Relaxed structures: GdGa2

Films of GdGa2 were cut with (11-20) or (10-11) faces. Each has the bulk's composition, and bare surfaces. The in-plane lattice was held at the bulk's, and all atoms relaxed.

The (10-11) surface of GdGa2 (P6/mmm), 10.8 Å film, spin-polarized, relaxed in PBEsol:
12
Lattice="4.1876 0 0 -2.0938 5.4518 0 0 0 22.0261" pbc="T T F"
Ga 2.094 1.098 6.631
Gd 0 3.12 6.967
Ga 0 0.011 7.365
Ga 2.094 3.675 9.098
Gd 2.094 0.589 9.7
Ga 0 3.038 10.193
Ga 0 1.255 11.833
Gd 2.094 3.704 12.326
Ga 2.094 0.619 12.928
Ga 0 4.282 14.661
Gd 0 1.173 15.059
Ga 2.094 3.195 15.395

The (10-11) surface of GdGa2 (P6/mmm), 10.8 Å film, spin-polarized, relaxed in r2SCAN:
12
Lattice="4.1965 0 0 -2.0983 5.5415 0 0 0 22.0261" pbc="T T F"
Ga 2.098 0.935 6.552
Gd 0 3.012 6.939
Ga 2.098 5.398 7.268
Ga 2.098 3.732 9.119
Gd 2.098 0.565 9.679
Ga 0 3.021 10.142
Ga 0 1.343 11.884
Gd 2.098 3.799 12.347
Ga 2.098 0.632 12.907
Ga 0 4.508 14.758
Gd 0 1.352 15.087
Ga 2.098 3.429 15.474
